Computed properties of InGa4BP6 (P3m1)

The starting structure is that of GaP (F-43m), with 1/6 of the Ga replaced by In and 1/6 of the Ga replaced by B in one ordered arrangement.

How was it computed?
We optimised the atoms and lattice with plane-wave r2SCAN in our DFT code, keeping the symmetry. We then ran the hybrid HSE06 (VASP) on the result.

Computing times, on virtual CPUs of a shared AMD EPYC server
Method | k-points | One run
r2SCAN (our DFT code) | 8×8×2 | 53 s on 1 CPU
r2SCAN (VASP) | 8×8×2 | not given
r2SCAN+D3(BJ) (our DFT code) | 8×8×2 | 33 s on 1 CPU
TASK (VASP) | 8×8×2 | not given
r2SCAN0 (VASP) | 4×4×1 | not given
HSE06 (VASP) | 4×4×1 | not given
One run is the wall time to compute the 12-atom cell from scratch, at fixed geometry with those k-points, plus any analysis of its bands, orbitals and charges, which differs between methods.

The formation energy's elemental references include orthorhombic P. For the thermal conductivity, force constants were fitted to randomly displaced supercells, with k-meshes of their own, for the phonons' Boltzmann equation with three-phonon, four-phonon and isotope scattering. The crystal is perfect, ordered and at its 0 K volume, and conduction and scattering by electrons are left out. With r2SCAN or PBEsol, half of about 90 measured crystals came within a fifth and nine in ten within a factor of 2, not counting the softest and most anharmonic, for which no value is given. Where vibrations are sensitive to thermal motion, as here, PBEsol has typically come out a sixth too low. A random alloy can conduct several times less than an ordered one, and tens of times less if its masses differ widely.

Where are the atoms?
data_InGa4BP6
_symmetry_space_group_name_H-M 'P3m1'
_symmetry_Int_Tables_number 156
_cell_length_a 3.809
_cell_length_b 3.809
_cell_length_c 18.822
_cell_angle_alpha 90
_cell_angle_beta 90
_cell_angle_gamma 120
loop_
_atom_site_label
_atom_site_fract_x
_atom_site_fract_y
_atom_site_fract_z
B1 0 0 0.0011
P1 0 0 0.105
P2 0.3333 0.6667 0.2721
P3 0.6667 0.3333 0.4644
P4 0 0 0.6326
P5 0.3333 0.6667 0.8006
P6 0.6667 0.3333 0.9687
Ga1 0.3333 0.6667 0.1483
Ga2 0 0 0.5077
Ga3 0.3333 0.6667 0.6757
Ga4 0.6667 0.3333 0.8436
In1 0.6667 0.3333 0.3299

What does the calculation predict?
Band gap (eV): r2SCAN gives 0.43, HSE06 gives 0.97
Formation energy (eV/atom): r2SCAN gives −0.321
Volume per atom (Å³): r2SCAN gives 19.71
Mean lattice thermal conductivity at 300 K (W/(m K)): r2SCAN gives 8.33

In r2SCAN the gap is direct; the valence edge is mainly P p; the conduction edge is mainly B s and P s. r2SCAN0 typically makes a semiconductor's gap 0.7 eV too wide. The hybrid r2SCAN0 in the program VASP disagrees on the band gap, giving 1.80 eV. PBEsol in our DFT code disagrees on the band gap, giving 0.16 eV.

What is known of its stability?
At 0 K, r2SCAN finds no imaginary vibration at the zone centre.